Rb2KCrO3 (P21/c)

The starting structure is that of Rb3MnO3 (P21/c), with Mn replaced by Cr, and the Rb on one of its sites replaced by K.

Method
VASP relaxed the atoms and the lattice in PBE+U, with PBE PAW potentials (O, K_sv, Cr_pv, Rb_sv), a 520 eV cutoff, Gaussian smearing of 0.05 eV, U = 3.7 eV on Cr d and 3×2×3 k-points along the computed cell's own vectors. r2SCAN was run once at that geometry, with no U, from the same starting spins. Its potential for Cr has the 3p shell in the core. The spins are collinear and spin–orbit coupling is left out, so no moment has an orbital part. An atom's moment is the part within a sphere round it, so the atoms' moments needn't add up to the cell's. In a test, such moments on V to Ni lay typically 0.2 to 0.4 μB from measured ordered moments. In a test, a search of spin orders like the one below ended with antiparallel spins for three in four known antiferromagnets, and with parallel ones for seven in eight ferromagnets.

Computing times, on virtual CPUs of a shared Intel Xeon server
Method | k-points | Work | Runs | Total CPU time
PBE+U (VASP) | 3×2×3 | 1 cell of 28 atoms, relaxed | 8 | 7.5 h
r2SCAN (VASP) | 3×2×3 | 1 cell of 28 atoms, fixed geometry | 1 | 90 min
A total includes any relaxation, mostly from another method's geometry, and further runs for band edges, spin states, other properties or references, whose cells and meshes can differ.

The PBE+U formation energy is against the pure elements, each relaxed by the same method but with no U on Cr. It includes the fitted corrections of Wang et al. (2021) that the Materials Project uses: −0.687 eV for each O and −1.999 eV for each Cr. In a test on known compounds, such values lay typically 0.05 eV per atom from measured enthalpies, and over 0.18 in one case of ten. It doesn't show whether the crystal is stable against other compounds.

Results
Property | Method and value
Net spin moment of the 28-atom cell | PBE+U gives 0.00 μB, r2SCAN gives 0.00 μB
Formation energy | PBE+U gives −1.706 eV/atom
Volume | PBE+U gives 20.65 Å³ per atom

In PBE+U the state given has antiparallel spins that cancel, and a gap at the computed k-points. Its spins started with sizes of 4 μB on Cr. The crystal was first relaxed from a start with parallel spins, and two other patterns of signs were then tried at that geometry. The lower lay 16 meV per atom of Cr below the first state, so it was relaxed in its turn and is the one given. The first had parallel spins, with a net moment of 12.00 μB for this cell. An order that wasn't tried may lie lower. The relaxation kept the symmetry of the atoms and their starting spins. Any distortions of under 0.02 Å were then averaged out.

Structure
The crystal is monoclinic (P21/c). Its 28-atom cell in extended XYZ format, in Å:
28
Lattice="6.9717 0 -0.0478 0 11.7556 0 -1.0903 0 7.0635" pbc="T T T"
O 4.398 7.246 5.596
O 0.938 1.368 4.952
O 1.483 4.509 1.42
O 4.943 10.387 2.064
O 2.675 0.762 0.768
O 3.751 6.64 2.716
O 2.13 5.116 4.3
O 3.206 10.994 6.248
O 4.923 4.285 5.286
O 0.958 7.471 1.73
O 0.413 10.162 5.262
O 5.468 1.593 1.754
K -0.158 3.369 3.598
K 0.387 2.509 0.066
K 6.04 8.387 3.418
K 5.495 9.247 6.949
Cr 1.421 11.613 5.956
Cr 3.915 5.735 4.592
Cr 4.46 0.143 1.06
Cr 1.966 6.021 2.424
Rb 3.345 8.587 0.527
Rb 2.536 3.168 6.489
Rb 2.8 9.046 4.059
Rb 3.081 2.71 2.957
Rb 5.145 0.193 4.488
Rb 5.69 5.684 0.956
Rb 0.191 6.071 6.06
Rb 0.737 11.562 2.528

Spin moments in μB, in the same order of atoms:
PBE+U: −0.03 −0.03 0.03 0.03 0.04 0.04 −0.04 −0.04 −0.03 0.03 −0.03 0.03 0.00 0.00 0.00 0.00 2.84 2.84 −2.84 −2.84 0.00 0.00 0.00 0.00 0.00 0.00 0.00 0.00
r2SCAN: 0.00 0.00 0.00 0.00 0.04 0.04 −0.04 −0.04 0.00 0.00 0.00 0.00 0.00 0.00 0.00 0.00 2.69 2.69 −2.69 −2.69 0.00 0.00 0.00 0.00 0.00 0.00 0.00 0.00